Computed properties of Cs4Te3Se3 (P1)

This crystal was built from Cs2Te3 (Cmc21) by replacing 50% of the Te by Se in an ordered pattern.

We optimised the atoms and lattice with plane-wave r2SCAN in VASP. We then ran the hybrid HSE06@PBE (GPAW) on the result. For comparison we relaxed it with PBEsol (VASP).

Computing times, on virtual CPUs of a shared Intel Xeon server
Method | k-points | One run
r2SCAN (VASP) | 4×4×3 | not given
r2SCAN (GPAW) | 4×4×3 | 8 min on 8 CPUs
PBEsol (VASP) | 4×4×3 | not given
mBJ (VASP) | 4×4×3 | not given
HSE06@PBE (GPAW) | 2×2×2 | 93 s on 4 CPUs
One run is the wall time to compute the 10-atom cell from scratch, at fixed geometry with those k-points, plus any analysis of its bands, orbitals and charges, which differs between methods.

Spin-orbit coupling is left out of the properties listed below, though the crystal holds Te.

Method | Band gap (eV) | Formation energy (eV/atom) | Volume per atom (Å³) | Harmonic-mean electron mass (m_e)
r2SCAN | 1.00 | −0.993 | 42.22 | 0.482
HSE06@PBE | 1.40 | n/a | n/a | n/a
PBEsol | 0.70 | −0.829 | 38.39 | 0.587

In r2SCAN the gap is nearly direct; the valence edge is mainly Te p and Se p; the conduction edge is mainly Te p and Se p. The machine-learned potential PET-OMAD-S+D3(BJ) disagrees on the volume per atom, giving 35.02 Å³.

At 0 K, the machine-learned potential PET-OMAD-S+D3(BJ) finds no imaginary vibration in a supercell of 80 atoms. Its r2SCAN energy of mixing from Cs2Te3 and Cs2Se3 in the Cmc21 structure is −35 meV/atom.

data_Cs4Te3Se3
_symmetry_space_group_name_H-M 'P1'
_symmetry_Int_Tables_number 1
_cell_length_a 7.247
_cell_length_b 7.251
_cell_length_c 8.542
_cell_angle_alpha 90.58
_cell_angle_beta 90.29
_cell_angle_gamma 109.84
loop_
_atom_site_label
_atom_site_fract_x
_atom_site_fract_y
_atom_site_fract_z
Te1 0.2154 0.7851 0.8157
Te2 0.7619 0.2038 0.3167
Se1 0.9351 0.5955 0.9967
Te3 0.0826 0.4126 0.5038
Se2 0.402 0.0752 0.9974
Se3 0.5872 0.9197 0.4977
Cs1 0.8918 0.0902 0.8733
Cs2 0.1038 0.91 0.3562
Cs3 0.4379 0.5839 0.1519
Cs4 0.5824 0.424 0.6687